Crystal record: Ta4NbRu5 (P4/m)

Ta4NbRu5 was derived from Ti4NbRu5 (P4/m; itself made from TiRu by substitution) by replacing Ti by Ta.

The DFT code relaxed the cell in PBEsol, with the DFT code's soft PAW datasets, plane waves to 420 eV, Gaussian smearing of 0.1 eV. A copy was also relaxed with the machine-learned potential MACE-MPA-0.

Computing times, on virtual CPUs of a shared Intel Xeon (Granite Rapids) server
Method | k-points | One run
PBEsol | 5×5×10 | 76 s on 1 CPU
r2SCAN | 5×5×10 | 3.1 min on 2 CPUs
MACE-MPA-0 | n/a | under 1 s on 1 CPU
One run is the wall time to compute the 10-atom cell from scratch, at fixed geometry with those k-points, plus any analysis of its bands, orbitals and charges, which differs between methods.

A machine-learned potential finds that this structure, once disturbed, distorts and gains at least 53 meV per atom. The density of states is a broadened average over interpolated bands, and can be 20% or more from the value at the Fermi level itself.

data_Ta4NbRu5
_symmetry_space_group_name_H-M 'P4/m'
_symmetry_Int_Tables_number 83
_cell_length_a 7.131
_cell_length_b 7.131
_cell_length_c 3.051
_cell_angle_alpha 90
_cell_angle_beta 90
_cell_angle_gamma 90
loop_
_atom_site_label
_atom_site_fract_x
_atom_site_fract_y
_atom_site_fract_z
Ta1 0.3016 0.1209 0
Nb1 0.5 0.5 0
Ru1 0.1772 0.3901 0.5
Ru2 0 0 0.5

Method | Formation energy (eV/atom) | Volume per atom (Å³) | Density of states at E_F (states/eV per atom) | Highest phonon at Γ (cm⁻¹)
PBEsol | −0.275 | 15.52 | 0.95 | 209
MACE-MPA-0 | −0.300 | 16.23 | n/a | 207

It has no band gap in PBEsol, and the states at the Fermi level are mainly Ru d and Ta d.

At 0 K, PBEsol finds it unstable, with imaginary vibration at the zone centre (down to 92i cm⁻¹).